HgInGaS4 (Aem2)

This crystal was modelled from HgInGaTe4 (I-4; itself made from HgGa2Te4 by substitution) by rearranging the Ga and Hg atoms into a pattern of space group Aem2, then replacing Te by S.

How was it computed?
PBEsol: plane-wave DFT (VASP), gave the structure
PBE0@PBE: hybrid DFT (GPAW), at the PBEsol geometry
PET-OMat-S: machine-learned potential, relaxed for itself

Computing times, on virtual CPUs of a shared server
Method | k-points | One run
PBEsol (VASP) | 4×4×3 | not given
PBE0@PBE (GPAW) | 2×2×2 | 92 s on 4 CPUs
PET-OMat-S | n/a | under 1 s on 1 CPU
One run is the wall time to compute the 14-atom cell from scratch, at fixed geometry with those k-points, plus any analysis of its bands, orbitals and charges, which differs between methods.

Spin-orbit coupling is left out of the properties listed below, though the crystal holds Hg. The formation energy's elemental references include the S8 molecule.

What does the calculation predict?
Band gap (eV): PBEsol gives 0.74, PBE0@PBE gives 2.45
Formation energy (eV/atom): PBEsol gives −0.496, PET-OMat-S gives −0.473
Volume per atom (Å³): PBEsol gives 23.37, PET-OMat-S gives 25.10
Bulk modulus (GPa): PET-OMat-S gives 31
Harmonic-mean electron mass (m_e): PBEsol gives 0.145
Harmonic-mean hole mass (m_e): PBEsol gives 0.72

In PBEsol the gap is indirect; the valence edge is mainly S p.

What is known of its stability?
At 0 K, PET-OMat-S finds no imaginary vibration in a supercell of 56 atoms.

Where are the atoms?
data_HgInGaS4
_symmetry_space_group_name_H-M 'Aem2'
_symmetry_Int_Tables_number 39
_cell_length_a 7.733
_cell_length_b 7.622
_cell_length_c 11.104
_cell_angle_alpha 90
_cell_angle_beta 90
_cell_angle_gamma 90
loop_
_atom_site_label
_atom_site_fract_x
_atom_site_fract_y
_atom_site_fract_z
Ga1 0 0 0.0097
Hg1 0.5 0 0.4938
In1 0.2464 0.25 0.7508
S1 0.0172 0.25 0.3864
S2 0.4713 0.25 0.3468
S3 0.2336 0.0245 0.1312

In has 4 S at 2.43 to 2.53 Å; Ga has 4 S at 2.26 to 2.35 Å; Hg has 4 S at 2.52 to 2.57 Å.